Computed properties of Mo3VS3Se5 (P3m1)

The starting structure is that of MoSe2 (P6_3/mmc), with 3/8 of the Se replaced by S and 1/4 of the Mo replaced by V in one ordered arrangement.

How was it computed?
VASP relaxed the cell in rev-vdW-DF2, with PBE PAW potentials (S, V_sv, Se, Mo_sv), a 500 eV cutoff, Gaussian smearing of 0.1 eV. That geometry also served for r2SCAN+D3(BJ) (GPAW).

Computing times, on virtual CPUs of a shared Intel Xeon server
Method | k-points | One run
rev-vdW-DF2 (VASP) | 11×11×1 | not given
r2SCAN+D3(BJ) (GPAW) | 11×11×1 | 7.1 min on 8 CPUs
PBEsol+DMFT (w2dynamics) | 12×12×2 | not given
One run is the wall time to compute the 12-atom cell from scratch, at fixed geometry with those k-points, plus any analysis of its bands, orbitals and charges, which differs between methods. DMFT's k-points and times are for primitive cells, which can have fewer atoms, and one run covers its bands and all the iterations of its loop.

The formation energy's elemental references include the S8 molecule. The density of states is a broadened average over interpolated bands, and can be 20% or more from the value at the Fermi level itself. The spins were started parallel, and another order may lie lower.

Where are the atoms?
The crystal is trigonal (P3m1). Its primitive cell in extended XYZ format, in Å:
12
Lattice="3.2552 0 0 -1.6276 2.8191 0 0 0 25.1509" pbc="T T T"
S 0 1.879 7.968
S 1.628 0.94 17.129
S 1.628 0.94 14.217
V 0 1.879 15.675
Se 0 1.879 11.197
Se 1.628 0.94 4.926
Se 1.628 0.94 1.54
Se 0 1.879 23.537
Se 0 1.879 20.151
Mo 1.628 0.94 9.488
Mo 0 1.879 3.234
Mo 1.628 0.94 21.844

What does the calculation predict?
Property | Method and value
Formation energy (eV/atom) | rev-vdW-DF2 gives −0.809
Spin moment per atom (μB) | rev-vdW-DF2 gives 0.06, r2SCAN+D3(BJ) gives 0.08
Volume per atom (Å³) | rev-vdW-DF2 gives 19.23
Density of states within 0.4 eV of E_F (states/eV per atom) | rev-vdW-DF2 gives 0.27, r2SCAN+D3(BJ) gives 0.20

It has no band gap in rev-vdW-DF2, and the states at the Fermi level are mainly V d and Mo d. The hybrid HSE06+D3(BJ) in the program VASP has no result, as it failed a test of convergence. Dynamical mean-field theory (PBEsol+DMFT in w2dynamics; U = 3.2 eV and J = 0.53 eV on Mo d; U = 4.9 eV and J = 0.64 eV on V d; a static U of 3 eV on S p and 3 eV on Se p) describes the paramagnet at 600 K. Such results depend on U and J, and some true Mott insulators stay metals. The paramagnet is a metal whose quasiparticles are damped, so its mass enhancement is rough. It has a mass enhancement of 1.4 and no large unscreened d moment.